Relaxed structures: RuIrCo3

The outermost plane of Co on both faces of a (010) film of RuIrCo3 was replaced by Mn, Ni or Rh. The film has 20 atoms in its cell. They relaxed, at the in-plane lattice that an earlier step gave it.

A (010) film of RuIrCo3, about 7 Å thick (on the ordered crystal's own axes), spin-polarized, relaxed in PBEsol:
20
Lattice="12.6917 0 0 0 2.5739 0 0 0 18.3126" pbc="T T F"
Co 1.373 1.287 6.557
Ru 3.807 1.287 6.57
Ir 6.355 1.287 6.557
Co 8.829 1.287 6.604
Co 11.364 1.287 6.553
Ir 0.033 0 8.176
Co 2.558 0 8.244
Ru 10.114 0 8.225
Co 5.067 0 8.274
Co 7.613 0 8.274
Co 1.267 1.287 10.038
Co 11.413 1.287 10.038
Ru 3.768 1.287 10.088
Ir 6.379 1.287 10.137
Co 8.904 1.287 10.068
Co 2.483 0 11.709
Ru 10.153 0 11.743
Ir 0.009 0 11.756
Co 5.018 0 11.76
Co 7.719 0 11.756

A (010) film of RuIrCo3, about 7 Å thick (on the ordered crystal's own axes), spin-polarized, relaxed in r2SCAN (doubtful):
20
Lattice="12.6917 0 0 0 2.5739 0 0 0 18.3126" pbc="T T F"
Co 1.259 1.287 6.421
Ru 3.789 1.287 6.378
Ir 6.39 1.287 6.383
Co 8.902 1.287 6.434
Co 11.4 1.287 6.4
Ir 0.027 0 8.217
Co 2.561 0 8.161
Co 5.082 0 8.165
Co 7.601 0 8.21
Ru 10.102 0 8.259
Co 1.255 1.287 10.103
Ru 3.756 1.287 10.053
Ir 6.373 1.287 10.096
Co 11.428 1.287 10.147
Co 8.907 1.287 10.152
Ir 0.044 0 11.93
Co 2.556 0 11.879
Co 5.054 0 11.913
Co 7.605 0 11.892
Ru 10.135 0 11.935

A (010) film of RuIrCo3, about 7 Å thick (on the ordered crystal's own axes), with Mn for the outermost Co, spin-polarized, relaxed in PBEsol (doubtful):
20
Lattice="12.6917 0 0 0 2.5739 0 0 0 18.2072" pbc="T T F"
Mn 11.416 1.287 6.305
Mn 1.487 1.287 6.37
Mn 8.704 1.287 6.38
Ru 3.802 1.287 6.592
Ir 6.315 1.287 6.565
Ir 0.063 0 8.029
Ru 10.094 0 8.04
Co 2.61 0 8.32
Co 5.06 0 8.336
Co 7.561 0 8.291
Co 1.215 1.287 9.916
Co 8.956 1.287 9.887
Co 11.406 1.287 9.871
Ru 3.748 1.287 10.167
Ir 6.409 1.287 10.179
Ru 10.148 0 11.616
Ir 12.661 0 11.643
Mn 2.358 0 11.827
Mn 7.833 0 11.837
Mn 5.07 0 11.902

A (010) film of RuIrCo3, about 7 Å thick (on the ordered crystal's own axes), with Mn for the outermost Co, spin-polarized, relaxed in r2SCAN (doubtful):
20
Lattice="12.6917 0 0 0 2.5739 0 0 0 18.2072" pbc="T T F"
Mn 11.396 1.287 6.03
Mn 1.487 1.287 6.14
Mn 8.689 1.287 6.154
Ru 3.868 1.287 6.502
Ir 6.304 1.287 6.531
Ir 0.056 0 7.907
Ru 10.069 0 7.984
Co 2.636 0 8.302
Co 5.078 0 8.447
Co 7.529 0 8.366
Co 1.183 1.287 9.841
Co 11.424 1.287 9.76
Co 8.981 1.287 9.906
Ru 3.723 1.287 10.223
Ir 6.402 1.287 10.3
Ru 10.214 0 11.705
Ir 12.65 0 11.676
Mn 2.344 0 12.053
Mn 7.833 0 12.068
Mn 5.051 0 12.177

A (010) film of RuIrCo3, about 7 Å thick (on the ordered crystal's own axes), with Ni for the outermost Co, spin-polarized, relaxed in PBEsol:
20
Lattice="12.6917 0 0 0 2.5739 0 0 0 18.2072" pbc="T T F"
Ni 1.374 1.287 6.5
Ru 3.82 1.287 6.534
Ir 6.338 1.287 6.518
Ni 8.817 1.287 6.529
Ni 11.381 1.287 6.463
Ir 0.031 0 8.133
Co 2.59 0 8.245
Ru 10.115 0 8.173
Co 5.057 0 8.256
Co 7.589 0 8.259
Co 1.243 1.287 9.948
Ru 3.77 1.287 10.034
Co 8.935 1.287 9.962
Co 11.403 1.287 9.951
Ir 6.377 1.287 10.074
Ni 2.471 0 11.678
Ni 5.035 0 11.745
Ni 7.72 0 11.707
Ru 10.166 0 11.673
Ir 12.684 0 11.689

A (010) film of RuIrCo3, about 7 Å thick (on the ordered crystal's own axes), with Ni for the outermost Co, spin-polarized, relaxed in r2SCAN (doubtful):
20
Lattice="12.6917 0 0 0 2.5739 0 0 0 18.2072" pbc="T T F"
Ni 1.319 1.287 6.439
Ru 3.803 1.287 6.356
Ir 6.381 1.287 6.37
Ni 11.371 1.287 6.424
Ni 8.869 1.287 6.463
Ir 0.029 0 8.11
Co 2.567 0 8.132
Co 5.083 0 8.144
Co 7.593 0 8.182
Ru 10.097 0 8.168
Co 1.247 1.287 10.025
Ru 3.751 1.287 10.039
Ir 6.375 1.287 10.097
Co 8.913 1.287 10.075
Co 11.429 1.287 10.063
Ni 2.523 0 11.744
Ir 0.035 0 11.837
Ni 5.025 0 11.783
Ni 7.665 0 11.768
Ru 10.149 0 11.851

A (010) film of RuIrCo3, about 7 Å thick (on the ordered crystal's own axes), with Rh for the outermost Co, spin-polarized, relaxed in PBEsol:
20
Lattice="12.6917 0 0 0 2.5739 0 0 0 18.2072" pbc="T T F"
Rh 1.392 1.287 6.345
Rh 11.419 1.287 6.286
Rh 8.798 1.287 6.355
Ru 3.83 1.287 6.512
Ir 6.286 1.287 6.474
Ru 10.117 0 8.145
Ir 0.042 0 8.161
Co 2.59 0 8.249
Co 7.587 0 8.212
Co 5.053 0 8.259
Co 11.399 1.287 9.948
Co 1.241 1.287 9.995
Ir 6.388 1.287 10.046
Co 8.936 1.287 9.958
Ru 3.771 1.287 10.063
Ru 10.175 0 11.695
Ir 12.632 0 11.733
Rh 2.452 0 11.852
Rh 5.073 0 11.921
Rh 7.738 0 11.862

A (010) film of RuIrCo3, about 7 Å thick (on the ordered crystal's own axes), with Rh for the outermost Co, spin-polarized, relaxed in r2SCAN (doubtful):
20
Lattice="12.6917 0 0 0 2.5739 0 0 0 18.2072" pbc="T T F"
Rh 1.375 1.287 6.3
Ir 6.3 1.287 6.343
Rh 8.814 1.287 6.275
Rh 11.418 1.287 6.253
Ru 3.832 1.287 6.355
Ir 0.036 0 8.143
Ru 10.104 0 8.107
Co 2.584 0 8.178
Co 5.066 0 8.185
Co 7.583 0 8.16
Co 1.237 1.287 10.048
Co 8.93 1.287 10.029
Co 11.412 1.287 10.023
Ru 3.758 1.287 10.1
Ir 6.382 1.287 10.064
Rh 2.468 0 11.932
Rh 7.721 0 11.908
Ru 10.178 0 11.852
Ir 12.646 0 11.864
Rh 5.072 0 11.954
